Relaxed structures: YbMn2Ge2

One point defect at a time was put into YbMn2Ge2: Ge vacancy; Yb vacancy. The perfect cell has 25 atoms. Its lattice was held, and the atoms relaxed.

A neutral Ge vacancy in YbMn2Ge2 (I4/mmm), 25-atom cell, spin-polarized, relaxed in PBEsol:
{"group": "I4", "cell": {"a": 8.665, "c": 10.718}, "sites": [["Ge", "2a", 0, 0, 0.4122], ["Ge", "8c", 0.1001, 0.3012, 0.9201], ["Ge", "8c", 0.1037, 0.3, 0.6794], ["Mn", "4b", 0, 0.5, 0.0512], ["Mn", "8c", 0.0956, 0.81, 0.0519], ["Mn", "8c", 0.097, 0.8008, 0.5494], ["Yb", "2a", 0, 0, 0.8018], ["Yb", "8c", 0.0991, 0.2986, 0.2999]]}

A neutral Yb vacancy in YbMn2Ge2 (I4/mmm), 25-atom cell, spin-polarized, relaxed in PBEsol:
{"group": "I4/m", "cell": {"a": 8.665, "c": 10.718}, "sites": [["Ge", "4e", 0, 0, 0.3801], ["Ge", "16i", 0.0966, 0.2937, 0.1194], ["Mn", "4d", 0, 0.5, 0.25], ["Mn", "16i", 0.1013, 0.7985, 0.2533], ["Yb", "8h", 0.0995, 0.302, 0.5]]}
